Crystal record: Sr2Cu3NiAs4 (C222)

Sr2Cu3NiAs4 was built from SrNi2As2 (I4/mmm) by replacing 75% of the Ni by Cu in an ordered pattern.

How was it computed?
The geometry is from PBE (VASP, 500 eV cutoff) under symmetry constraints. Values from the machine-learned potential SevenNet-l3i5 follow a separate relaxation.

Computing times, on virtual CPUs of a shared server
Method | k-points | One run
PBE (VASP) | 5×6×6 | 4.2 min on 2 CPUs
SevenNet-l3i5 | n/a | under 1 s on 1 CPU
One run is the wall time to compute the 10-atom cell from scratch, at fixed geometry with those k-points, plus any analysis of its bands, orbitals and charges, which differs between methods.

The density of states is a broadened average over interpolated bands, and can be 20% or more from the value at the Fermi level itself. The properties listed below are for a state with no moment on Ni.

Where are the atoms?
Orthorhombic, C222 (No. 21), with a = 5.945 Å, b = 10.792 Å, c = 5.948 Å
Cu 2b (0, 1/2, 0), 2d (0, 0, 1/2), 2c (0, 1/2, 1/2)
Ni 2a (0, 0, 0)
As 8l (0.245, 0.1192, 0.244)
Sr 4k (1/4, 1/4, 0.749)

What is known of its stability?
At 0 K, SevenNet-l3i5 finds it unstable, with imaginary vibration at the zone centre (down to 46i cm⁻¹). Its PBE energy of mixing from SrNi2As2 and SrCu2As2 in the I4/mmm structure is +6 meV/atom.

What does the calculation predict?
Property | Method and value
Formation energy (eV/atom) | PBE gives −0.548, SevenNet-l3i5 gives −0.554
Volume per atom (Å³) | PBE gives 19.08, SevenNet-l3i5 gives 19.11
Density of states within 0.4 eV of E_F (states/eV per atom) | PBE gives 0.42

It has no band gap in PBE.